Relaxed structures: Cu3SbS4

In Cu3SbS4, one S atom in 16 (site 3 of 3) was replaced by F, Si or Ge. All runs used one cell of 32 atoms, in which the atoms and the lattice relaxed.

F substituting for S (site 3 of 3) in Cu3SbS4 (Pmn21), 1 in 16, relaxed in r2SCAN:
32
Lattice="-0.0035 6.4571 -6.183 -0.133 -6.5139 -6.2421 -7.5082 -0.0468 6.13" pbc="T T T"
S -1.863 -2.205 -7.016
S -3.766 1.074 -7.028
Cu -1.941 -4.354 -6.251
Sb -4.066 -1.282 -6.34
Cu -1.922 2.109 -6.181
Cu -0.055 5.338 -6.189
S -7.577 -1.314 -4.061
S -2.033 -4.287 -3.971
S -5.598 2.15 -3.974
S -3.769 -1.082 -3.887
S -1.976 2.235 -3.921
S -3.799 5.342 -3.701
Cu -5.63 -2.181 -3.186
Sb -7.573 0.968 -3.189
Cu -3.846 -5.425 -3.117
Cu -1.949 -2.176 -3.121
Cu -3.766 1.064 -3.127
Cu -5.686 4.242 -3.128
Cu -1.855 4.354 -3.043
F -6.312 3.901 -1.113
S -5.78 -2.273 -0.906
S -3.733 1.226 -0.853
S -7.55 -5.526 -0.786
S -1.896 -2.212 -0.837
S -7.562 0.999 -0.757
Cu -5.685 -4.408 -0.075
Cu -5.698 2.082 -0.083
Cu -7.577 -1.151 -0.024
Sb -3.858 -1.078 0.001
S -7.552 -1.224 2.239
S -5.489 2.225 2.164
Sb -7.478 1.071 3.021

F substituting for S (site 3 of 3) in Cu3SbS4 (Pmn21), 1 in 16, relaxed in PBEsol:
32
Lattice="-0.0021 6.4001 -6.1381 -0.1204 -6.4521 -6.1922 -7.4576 -0.0427 6.0911" pbc="T T T"
S -1.825 -2.187 -6.964
S -3.738 1.085 -6.977
Sb -4.054 -1.287 -6.311
Cu -1.909 -4.313 -6.199
Cu -1.904 2.092 -6.135
Cu -0.088 5.304 -6.135
S -7.522 -1.339 -4.028
S -2.04 -4.232 -3.95
S -5.529 2.155 -3.946
S -1.992 2.229 -3.904
S -3.747 -1.067 -3.847
S -3.763 5.299 -3.624
Cu -5.593 -2.152 -3.162
Sb -7.514 0.96 -3.155
Cu -3.805 -5.371 -3.087
Cu -1.94 -2.149 -3.103
Cu -3.741 1.056 -3.11
Cu -5.639 4.221 -3.102
Cu -1.838 4.31 -3.018
F -6.233 3.891 -1.083
S -5.759 -2.262 -0.91
S -3.69 1.248 -0.866
S -1.863 -2.206 -0.849
S -7.488 -5.466 -0.736
S -7.496 1.005 -0.704
Cu -5.638 -4.36 -0.062
Cu -5.629 2.045 -0.063
Cu -7.509 -1.13 -0.016
Sb -3.832 -1.061 0.011
S -7.501 -1.246 2.223
S -5.413 2.218 2.15
Sb -7.424 1.067 3.002

Si substituting for S (site 3 of 3) in Cu3SbS4 (Pmn21), 1 in 16, relaxed in r2SCAN:
32
Lattice="-0.0313 6.4375 -6.2977 -0.1273 -6.5426 -6.4081 -7.4754 -0.003 6.2566" pbc="T T T"
S -0.22 -1.333 -10.44
Sb -0.135 0.95 -9.54
S -1.731 -2.303 -7.099
S -0.087 1.051 -7.052
S -3.763 1.209 -7.107
Sb -3.859 -1.17 -6.544
Cu -1.959 -4.486 -6.411
Cu -1.889 2.222 -6.315
Cu -0.171 5.432 -6.309
S -5.64 2.117 -4.159
S -2.112 -4.404 -4.11
S -0.102 -1.237 -4.113
S -3.808 -1.117 -4.06
S -1.991 2.244 -4.051
Cu -5.691 -2.217 -3.402
Cu -1.999 -2.254 -3.306
Cu -3.799 1.03 -3.306
Sb -0.037 1.045 -3.196
Cu -5.848 4.16 -3.227
Cu -3.885 -5.447 -3.133
Cu -1.92 4.231 -2.981
S -3.969 5.243 -2.953
S -5.64 -2.163 -1.094
S -1.846 -2.158 -1.026
S -3.713 1.195 -1.03
S -7.484 -5.422 -0.856
Si -5.919 4.125 -0.938
Cu -5.665 -4.239 -0.142
Cu -7.42 -1.113 -0.106
Cu -5.618 1.977 -0.09
Sb -3.772 -1.054 0.094
S -5.501 2.162 2.191

Si substituting for S (site 3 of 3) in Cu3SbS4 (Pmn21), 1 in 16, relaxed in PBEsol:
32
Lattice="-0.029 6.3843 -6.241 -0.1028 -6.4799 -6.3417 -7.4352 0.0052 6.2112" pbc="T T T"
S -0.18 -1.361 -10.353
Sb -0.103 0.949 -9.443
S -1.689 -2.278 -7.05
S -3.734 1.22 -7.056
S -0.078 1.067 -6.921
Sb -3.852 -1.176 -6.5
Cu -1.924 -4.432 -6.346
Cu -1.886 2.208 -6.25
Cu -0.199 5.397 -6.235
S -2.099 -4.338 -4.081
S -0.096 -1.257 -4.078
S -5.543 2.128 -4.116
S -3.771 -1.099 -4
S -2.008 2.238 -4.015
Cu -5.637 -2.174 -3.346
Cu -1.972 -2.223 -3.271
Cu -3.762 1.02 -3.259
Sb -0.029 1.044 -3.162
Cu -5.792 4.144 -3.213
Cu -3.823 -5.386 -3.097
Cu -1.891 4.211 -2.968
S -3.913 5.221 -2.963
S -5.617 -2.136 -1.067
S -1.821 -2.15 -1.02
S -3.686 1.212 -1.011
Si -5.977 4.046 -0.935
S -7.419 -5.358 -0.786
Cu -5.604 -4.192 -0.125
Cu -7.367 -1.08 -0.091
Cu -5.569 1.94 -0.043
Sb -3.74 -1.034 0.138
S -5.426 2.172 2.19

Ge substituting for S (site 3 of 3) in Cu3SbS4 (Pmn21), 1 in 16, relaxed in r2SCAN:
32
Lattice="-0.0307 6.4376 -6.3137 -0.1198 -6.5432 -6.4245 -7.4937 0.0011 6.2778" pbc="T T T"
S -0.216 -1.334 -10.456
Sb -0.117 0.958 -9.566
S -1.725 -2.295 -7.112
S -0.089 1.066 -7.064
S -3.757 1.206 -7.121
Sb -3.862 -1.175 -6.563
Cu -1.945 -4.484 -6.421
Cu -1.893 2.228 -6.317
Cu -0.277 5.487 -6.277
S -5.633 2.118 -4.177
S -2.101 -4.401 -4.118
S -0.098 -1.235 -4.13
S -3.803 -1.112 -4.073
S -1.988 2.25 -4.054
Cu -5.689 -2.207 -3.419
Cu -1.996 -2.249 -3.318
Cu -3.795 1.032 -3.312
Cu -5.83 4.182 -3.308
Sb -0.035 1.045 -3.202
Cu -3.868 -5.443 -3.132
Cu -1.92 4.231 -2.979
S -3.96 5.25 -2.96
S -5.655 -2.158 -1.106
S -1.856 -2.159 -1.035
S -3.713 1.201 -1.031
S -7.485 -5.414 -0.855
Ge -6.012 4.09 -0.949
Cu -5.655 -4.234 -0.145
Cu -7.429 -1.098 -0.105
Cu -5.624 1.874 -0.035
Sb -3.788 -1.053 0.086
S -5.504 2.158 2.22

Ge substituting for S (site 3 of 3) in Cu3SbS4 (Pmn21), 1 in 16, relaxed in PBEsol:
32
Lattice="-0.0367 6.3793 -6.2613 -0.0995 -6.4746 -6.3619 -7.4467 0.0115 6.229" pbc="T T T"
S -0.181 -1.37 -10.39
S -1.684 -2.258 -7.068
S -3.732 1.211 -7.077
S -0.083 1.094 -6.926
Sb -3.861 -1.185 -6.523
Cu -1.915 -4.42 -6.366
Cu -1.903 2.214 -6.251
Cu -0.31 5.443 -6.219
S -2.086 -4.331 -4.099
S -0.094 -1.254 -4.092
S -5.543 2.127 -4.149
S -3.768 -1.093 -4.018
S -2.014 2.244 -4.018
Cu -5.639 -2.161 -3.372
Cu -1.972 -2.218 -3.284
Cu -3.768 1.024 -3.271
Cu -5.776 4.163 -3.305
Sb -7.542 0.959 -3.243
Sb -0.031 1.047 -3.174
Cu -3.798 -5.378 -3.1
Cu -1.889 4.212 -2.969
S -3.907 5.221 -2.964
S -5.637 -2.127 -1.088
S -1.845 -2.149 -1.029
S -3.686 1.224 -1.018
Ge -6.077 4.003 -0.962
S -7.42 -5.343 -0.802
Cu -5.594 -4.184 -0.141
Cu -7.371 -1.052 -0.092
Cu -5.566 1.844 0.013
Sb -3.769 -1.025 0.126
S -5.419 2.162 2.225
